Crystal record: MgPd2Cu (P4/mmm)

MgPd2Cu was derived from MgPd2Zn (P4/mmm) by replacing Zn by Cu.

Our DFT code relaxed the cell in r2SCAN, with our DFT code's soft PAW datasets, plane waves to 500 eV, Gaussian smearing of 0.1 eV. A copy was also relaxed with the hybrid HSE06 (our DFT code).

Computing times, on virtual CPUs of a shared AMD EPYC server
Method | k-points | One run
r2SCAN (our DFT code) | 14×14×6 | 38 s on 1 CPU
r2SCAN+rVV10 (VASP) | 14×14×6 | not given
OFR2 (VASP) | 14×14×6 | not given
HSE12s (our DFT code) | 11×11×5 | 41 s on 4 CPUs
HSE06 (our DFT code) | 11×11×5 | 30 s on 4 CPUs
One run is the wall time to compute the 4-atom cell from scratch, at fixed geometry with those k-points, plus any analysis of its bands, orbitals and charges, which differs between methods.

The plasma energy is the unscreened one, from the bands' slopes on the Fermi surface, which was sampled on a fine grid of its own, and not on the k-mesh. It is not the plasmon's energy, which is shifted by transitions between bands. Among metals that have been measured, Drude fits to optical data mostly come within 10% of such values for simple and noble metals. They are up to about 40% lower for transition metals and their compounds, and lower still for strongly correlated ones. The mean over directions is a root mean square. The resistivity is only the part that phonons cause in a perfect, ordered crystal, by the Boltzmann equation with harmonic phonons and no thermal expansion. In tests, half of 74 compounds measured 1.1 to 2 times r2SCAN's value, or 1.2 to 2.1 times PBEsol's, in part from their defects. A quarter measured more, carbides often several times as much, and a few about a third less than was computed. The mean over directions is the inverse of the mean conductivity, and is near a polycrystal's value. HSE06 tends to make a metal's bands too wide and its moments too large, so a GGA is often nearer to measurement.

The crystal is tetragonal (P4/mmm). Its primitive cell in JSON:
{"lattice_angstrom": [[3.0813, 0.0, 0.0], [0.0, 3.0813, 0.0], [0.0, 0.0, 6.0265]], "species": ["Mg", "Cu", "Pd", "Pd"], "fractional": [[0.0, 0.0, 0.0], [0.0, 0.0, 0.5], [0.5, 0.5, 0.262], [0.5, 0.5, 0.738]]}

At 0 K, r2SCAN finds no imaginary vibration in a supercell of 128 atoms.

Method | Formation energy (eV/atom) | Volume per atom (Å³) | Resistivity from phonons at 300 K (mean over directions), in μΩ cm | Drude plasma energy (mean over directions), in eV
r2SCAN | −0.465 | 14.30 | 4.02 | 5.43
HSE06 | −0.605 | 14.49 | n/a | n/a

It has no band gap in r2SCAN. It has none in HSE12s or HSE06 either. The machine-learned potential SevenNet-0 has no result, as it relaxes the crystal to another structure.